Relaxed structures: MnCu2O5

One point defect at a time was put into MnCu2O5: Cu-on-Mn antisite; Cu vacancy (4-fold site). The perfect cell has 32 atoms. Its lattice was held, and the atoms relaxed.

A neutral Cu-on-Mn antisite in MnCu2O5 (C2/m), 32-atom cell, relaxed in r2SCAN:
32
Lattice="0 6.444 0 0.2894 -3.222 6.7755 9.2367 0 -0.4899" pbc="T T T"
Cu 6.921 1.598 -0.362
Cu 6.921 4.846 -0.362
O 6.07 3.222 -0.048
O 1.333 0 0.185
Cu 8.992 0 0.916
O 8.316 1.872 0.9
O 8.316 4.572 0.9
O 3.721 1.321 1.244
Cu 4.153 3.222 1.242
O 3.721 5.123 1.244
O 6.015 0 1.337
O 1.345 3.222 1.467
Mn 9.091 3.222 1.538
Mn 4.532 0 1.906
O 5.046 3.222 2.738
O 0.695 0 3.019
O 8.977 3.222 3.155
O 4.407 0 3.536
Cu 4.913 3.222 4.475
Mn 0.454 0 4.625
O 8.155 0 4.567
Cu 5.455 0 5.091
O 5.805 -1.787 5.217
O 5.805 1.787 5.217
O 1.17 -1.326 5.313
O 1.17 1.325 5.313
Cu 0.531 3.222 5.317
O 3.379 3.222 5.378
O 8.118 3.222 6.05
O 3.526 0 6.366
Cu 2.683 -1.688 6.543
Cu 2.683 1.688 6.543

A neutral Cu-on-Mn antisite in MnCu2O5 (C2/m), 32-atom cell, relaxed in PBEsol:
32
Lattice="0 6.4189 0 0.3135 -3.2094 6.7873 9.2888 0 -0.4601" pbc="T T T"
Cu 6.952 1.587 -0.328
Cu 6.952 4.832 -0.328
O 6.076 3.209 -0.003
O 1.325 0 0.191
Cu 9.059 0 0.937
O 8.348 1.857 0.938
O 8.348 4.562 0.938
Cu 4.21 3.209 1.249
O 6.023 0 1.28
O 3.719 1.317 1.285
O 1.336 3.209 1.307
O 3.719 5.102 1.285
Mn 9.164 3.209 1.513
Mn 4.553 0 1.906
O 5.05 3.209 2.783
O 0.621 0 3.049
O 9.205 3.209 3.133
O 4.514 0 3.54
Cu 4.958 3.209 4.519
Mn 0.458 0 4.666
O 8.226 0 4.708
Cu 5.485 0 5.126
O 5.867 -1.784 5.25
O 1.206 -1.326 5.32
O 1.206 1.326 5.32
O 5.867 1.784 5.25
Cu 0.529 3.209 5.332
O 3.44 3.209 5.474
O 8.194 3.209 6.076
O 3.598 0 6.381
Cu 2.715 -1.674 6.569
Cu 2.715 1.674 6.569

A neutral Cu vacancy (4-fold site) in MnCu2O5 (C2/m), 32-atom cell, spin-polarized, relaxed in PBEsol (doubtful):
{"group": "P-1", "cell": {"a": 6.419, "b": 7.514, "c": 9.3, "alpha": 90.17, "beta": 90.0, "gamma": 115.28}, "sites": [["Cu", "1b", 0, 0, 0.5], ["Cu", "1d", 0.5, 0, 0], ["Cu", "1f", 0.5, 0, 0.5], ["Cu", "2i", 0.1451, 0.7928, 0.2775], ["Cu", "2i", 0.3436, 0.2033, 0.2141], ["Mn", "2i", 0.0989, 0.707, 0.7854], ["Mn", "2i", 0.4092, 0.3088, 0.7136], ["O", "2i", 0.0183, 0.5284, 0.242], ["O", "2i", 0.0774, 0.2272, 0.1309], ["O", "2i", 0.1474, 0.2084, 0.6376], ["O", "2i", 0.1701, 0.8236, 0.6342], ["O", "2i", 0.2608, 0.961, 0.1196], ["O", "2i", 0.2694, 0.0396, 0.3962], ["O", "2i", 0.3371, 0.7693, 0.8841], ["O", "2i", 0.3925, 0.2306, 0.8735], ["O", "2i", 0.4272, 0.7753, 0.3772], ["O", "2i", 0.4839, 0.4522, 0.2967]]}
